Trigonal In3GaAlSb5 from first principles

The starting structure is that of InSb (F-43m), with 1/5 of the In replaced by Ga and 1/5 of the In replaced by Al in one ordered arrangement.

The geometry is from r2SCAN (our DFT code, 500 eV cutoff) under symmetry constraints. Single-point runs followed with the hybrid HSE06 (our DFT code). Values from PBEsol (our DFT code) and the machine-learned potential PET-OMat-S follow a separate relaxation.

Computing times, on virtual CPUs of a shared Intel Xeon (Granite Rapids) server
Method | k-points | One run
r2SCAN (our DFT code) | 7×7×7 | 98 s on 8 CPUs
r2SCAN (VASP) | 7×7×7 | not given
PBEsol (our DFT code) | 7×7×7 | 89 s on 4 CPUs
HSE06 (our DFT code) | 4×4×4 | 3.2 min on 8 CPUs
PET-OMat-S | n/a | under 1 s on 1 CPU
One run is the wall time to compute the 10-atom cell from scratch, at fixed geometry with those k-points, plus any analysis of its bands, orbitals and charges, which differs between methods.

data_In3GaAlSb5
_symmetry_space_group_name_H-M 'R3m'
_symmetry_Int_Tables_number 160
_cell_length_a 4.524
_cell_length_b 4.524
_cell_length_c 55.455
_cell_angle_alpha 90
_cell_angle_beta 90
_cell_angle_gamma 120
loop_
_atom_site_label
_atom_site_fract_x
_atom_site_fract_y
_atom_site_fract_z
Al1 0 0 0.7982
Ga1 0 0 0.4018
In1 0 0 0.0025
In2 0 0 0.5999
In3 0 0 0.1974
Sb1 0 0 0.9515
Sb2 0 0 0.5489
Sb3 0 0 0.1461
Sb4 0 0 0.7498
Sb5 0 0 0.3539

Al has 4 Sb at 2.68 to 2.73 Å; In has 4 Sb at 2.80 to 2.84 Å; Ga has 4 Sb at 2.66 to 2.74 Å.

Property | r2SCAN | HSE06 | PBEsol | PET-OMat-S
Band gap (eV) | 0.00 | 0.28 | 0.00 | n/a
Formation energy (eV/atom) | −0.226 | n/a | −0.074 | −0.106
Volume per atom (Å³) | 32.76 | n/a | 32.29 | 33.95
Bulk modulus (GPa) | n/a | n/a | n/a | 39

It has no band gap in r2SCAN.

At 0 K, PET-OMat-S finds no imaginary vibration in a supercell of 40 atoms.